Relaxed structures: AgBi2O3F

One point defect at a time was put into AgBi2O3F: O vacancy (next to 3 Bi); Bi vacancy (next to 5 O). The perfect cell has 28 atoms. Its lattice was held, and the atoms relaxed.

AgBi2O3F (P21/m), relaxed in r2SCAN:
{"group": "P2_1/m", "cell": {"a": 7.694, "b": 3.553, "c": 8.592, "beta": 100.8}, "sites": [["Ag", "2e", 0.0564, 0.75, 0.3768], ["Bi", "2e", 0.193, 0.75, 0.9852], ["Bi", "2e", 0.4134, 0.25, 0.6736], ["F", "2e", 0.4835, 0.25, 0.1331], ["O", "2e", 0.0831, 0.25, 0.1148], ["O", "2e", 0.1931, 0.25, 0.7902], ["O", "2e", 0.3067, 0.75, 0.5317]]}

AgBi2O3F (P21/m), relaxed in PBEsol:
{"group": "P2_1/m", "cell": {"a": 7.639, "b": 3.547, "c": 8.499, "beta": 101.02}, "sites": [["Ag", "2e", 0.0596, 0.75, 0.3802], ["Bi", "2e", 0.1931, 0.75, 0.983], ["Bi", "2e", 0.4185, 0.25, 0.6725], ["F", "2e", 0.4791, 0.25, 0.1318], ["O", "2e", 0.087, 0.25, 0.1161], ["O", "2e", 0.1889, 0.25, 0.784], ["O", "2e", 0.3169, 0.75, 0.5228]]}

A neutral O vacancy (next to 3 Bi) in AgBi2O3F (P21/m), 28-atom cell, relaxed in r2SCAN:
27
Lattice="0 -7.1052 0 7.6938 0 -0.033 -1.5734 -3.5526 8.4463" pbc="T T T"
Bi 6.185 -6.208 0.195
Bi 6.185 -2.674 0.195
O 0.46 -6.313 1.048
O 0.46 -2.569 1.048
F 3.607 -5.998 1.114
F 3.607 -2.884 1.114
O 5.846 -0.888 1.745
O 5.902 -4.441 1.821
Bi 3.879 -7.993 2.654
Bi 4.005 -4.441 2.806
Ag -0.059 -7.993 3.106
Ag -0.174 -4.441 3.26
O 4.538 -6.347 3.934
O 4.538 -2.535 3.934
O 1.699 -7.993 4.381
O 1.488 -4.441 4.539
Ag 6.255 -6.459 5.183
Ag 6.255 -2.423 5.183
Bi 2.16 -6.229 5.681
Bi 2.16 -2.652 5.681
O 0.243 -9.542 6.578
O 0.243 -6.444 6.578
F 2.713 -7.993 7.303
F 2.565 -4.441 7.317
O 5.669 -7.993 7.55
Bi -0.385 -4.441 8.151
Bi 0.009 -7.993 8.253

A neutral O vacancy (next to 3 Bi) in AgBi2O3F (P21/m), 28-atom cell, relaxed in PBEsol:
27
Lattice="0 -7.0942 0 7.6394 0 -0.0449 -1.5757 -3.5471 8.3517" pbc="T T T"
Bi 6.142 -6.202 0.195
Bi 6.142 -2.666 0.195
O 0.495 -6.291 1.032
O 0.495 -2.577 1.032
F 3.554 -6.003 1.087
F 3.554 -2.865 1.087
O 5.881 -4.434 1.83
O 5.826 -0.887 1.766
Bi 3.798 -7.981 2.616
Bi 3.949 -4.434 2.785
Ag -0.065 -7.981 3.097
Ag -0.168 -4.434 3.259
O 4.419 -6.337 3.952
O 4.419 -2.531 3.952
O 1.725 -7.981 4.265
O 1.563 -4.434 4.407
Ag 6.173 -6.445 5.104
Ag 6.173 -2.423 5.104
Bi 2.167 -6.223 5.603
Bi 2.167 -2.645 5.603
O 0.205 -9.546 6.462
O 0.205 -6.416 6.462
F 2.71 -7.981 7.222
F 2.592 -4.434 7.225
O 5.591 -7.981 7.433
Bi -0.393 -4.434 8.008
Bi -0.014 -7.981 8.169

A neutral Bi vacancy (next to 5 O) in AgBi2O3F (P21/m), 28-atom cell, relaxed in r2SCAN:
27
Lattice="0 -7.1052 0 7.6938 0 -0.033 -1.5734 -3.5526 8.4463" pbc="T T T"
Bi 6.325 -6.285 0.096
Bi 6.325 -2.597 0.096
O 0.519 -5.945 1.029
O 0.519 -2.937 1.029
F 3.416 -5.815 1.231
F 3.416 -3.067 1.231
O 6.014 -0.888 1.716
O 5.868 -4.441 1.911
Bi 3.977 -7.993 2.65
Bi 4.027 -4.441 2.879
Ag 0.05 -7.993 3.031
Ag -0.236 -4.441 3.255
O 4.641 -6.425 3.949
O 4.641 -2.456 3.949
O 1.74 -7.993 4.319
O 1.346 -4.441 4.581
Ag 6.311 -6.455 5.21
Ag 6.311 -2.426 5.21
Bi 2.111 -6.206 5.733
Bi 2.111 -2.675 5.733
O 0.22 -9.477 6.587
O 0.22 -6.51 6.587
F 2.549 -7.993 7.288
O 5.624 -7.993 7.255
F 2.412 -4.441 7.328
O 5.385 -4.441 7.388
Bi -0.097 -7.993 8.222

A neutral Bi vacancy (next to 5 O) in AgBi2O3F (P21/m), 28-atom cell, relaxed in PBEsol:
27
Lattice="0 -7.0942 0 7.6394 0 -0.0449 -1.5757 -3.5471 8.3517" pbc="T T T"
Bi 6.26 -6.272 0.106
Bi 6.26 -2.595 0.106
O 0.432 -5.961 1.215
O 0.432 -2.906 1.215
F 3.408 -5.861 1.273
F 3.408 -3.006 1.273
O 5.927 -0.887 1.72
O 5.802 -4.434 1.855
Bi 3.861 -7.981 2.625
Ag 0.017 -7.981 2.939
Bi 3.983 -4.434 2.919
Ag -0.226 -4.434 3.113
O 4.566 -6.419 3.967
O 4.566 -2.449 3.967
O 1.747 -7.981 4.129
O 1.405 -4.434 4.333
Ag 6.276 -6.477 5.087
Ag 6.276 -2.391 5.087
Bi 2.071 -6.199 5.597
Bi 2.071 -2.669 5.597
O 0.186 -9.486 6.439
O 0.186 -6.475 6.439
F 2.617 -7.981 7.113
O 5.599 -7.981 7.237
F 2.449 -4.434 7.164
O 5.435 -4.434 7.363
Bi -0.046 -7.981 8.218
